Orthorhombic MgCd7Ga from first principles

MgCd7Ga was derived from MgZn8 (I4/mmm) by replacing Zn by Cd, then replacing 12.5% of the Cd by Ga in an ordered pattern.

We optimised the atoms and lattice with plane-wave PBEsol, keeping the symmetry. For comparison we relaxed it with the hybrid HSE06 and the machine-learned potential SevenNet-l3i5.

Computing times, on virtual CPUs of a shared AMD EPYC server
Method | k-points | One run
PBEsol | 8×8×8 | 2.1 min on 1 CPU
r2SCAN | 8×8×8 | 2.1 min on 1 CPU
HSE06 | 8×8×8 | 98 s on 16 CPUs
HISS | 8×8×8 | 1.9 min on 16 CPUs
SevenNet-l3i5 | n/a | under 1 s on 1 CPU
One run is the wall time to compute the 9-atom cell from scratch, at fixed geometry with those k-points, plus any analysis of its bands, orbitals and charges, which differs between methods.

PBEsol: This metal's shear constants change too much with the k-mesh or smearing to give. HSE06 tends to make a metal's bands too wide and its moments too large, so a GGA is often nearer to measurement. The density of states is a broadened average over interpolated bands, and can be 20% or more from the value at the Fermi level itself.

Property | Method and value
Formation energy (eV/atom) | PBEsol gives −0.008, HSE06 gives −0.008, SevenNet-l3i5 gives −0.011
Volume per atom (Å³) | PBEsol gives 20.53, HSE06 gives 21.71, SevenNet-l3i5 gives 22.26
Bulk modulus (GPa) | PBEsol gives 57
Density of states within 0.4 eV of E_F (states/eV per atom) | PBEsol gives 0.34, HSE06 gives 0.31

It has no band gap in PBEsol, and the states at the Fermi level are mainly Cd p and Cd s. It has none in HSE06 or HISS either.

At 0 K, SevenNet-l3i5 finds almost no stiffness against one strain. Its PBEsol energy of mixing from MgCd8 and MgGa8 in the I4/mmm structure is +13 meV/atom.

data_MgCd7Ga
_symmetry_space_group_name_H-M 'Fmm2'
_symmetry_Int_Tables_number 42
_cell_length_a 4.347
_cell_length_b 13.044
_cell_length_c 13.031
_cell_angle_alpha 90
_cell_angle_beta 90
_cell_angle_gamma 90
loop_
_atom_site_label
_atom_site_fract_x
_atom_site_fract_y
_atom_site_fract_z
Mg1 0 0 0.996
Ga1 0 0 0.3353
Cd1 0 0 0.6667
Cd2 0 0.3337 0.0004
Cd3 0 0.1646 0.1675
Cd4 0 0.3339 0.333